Relaxed structures: In2GaP2As

In In2GaP2As, every In atom was replaced by Al or Sb. Each began in the structure of In2GaP2As, and the atoms and the lattice relaxed within its symmetry.

In2GaP2As (P3m1), relaxed in PBE (Quantum ESPRESSO):
{"group": "P3m1", "cell": {"a": 4.163, "c": 10.199}, "sites": [["As", "1b", "1/3", "2/3", 0.7379], ["Ga", "1a", 0, 0, 0.6597], ["In", "1b", "1/3", "2/3", 0], ["In", "1c", "2/3", "1/3", 0.3394], ["P", "1a", 0, 0, 0.426], ["P", "1c", "2/3", "1/3", 0.0872]]}

Al2GaP2As (P3m1), relaxed in PBE (Quantum ESPRESSO):
{"group": "P3m1", "cell": {"a": 3.947, "c": 9.671}, "sites": [["Al", "1b", "1/3", "2/3", 0.0073], ["Al", "1c", "2/3", "1/3", 0.3335], ["As", "1b", "1/3", "2/3", 0.7512], ["Ga", "1a", 0, 0, 0.6593], ["P", "1a", 0, 0, 0.4123], ["P", "1c", "2/3", "1/3", 0.0864]]}

Sb2GaP2As (P3m1), held on the lattice of In2GaP2As, relaxed in PBE (Quantum ESPRESSO):
{"group": "P3m1", "cell": {"a": 4.164, "c": 10.19}, "sites": [["As", "1b", "1/3", "2/3", 0.7287], ["Ga", "1a", 0, 0, 0.6788], ["P", "1a", 0, 0, 0.4505], ["P", "1c", "2/3", "1/3", 0.0561], ["Sb", "1b", "1/3", "2/3", 0.9862], ["Sb", "1c", "2/3", "1/3", 0.3497]]}
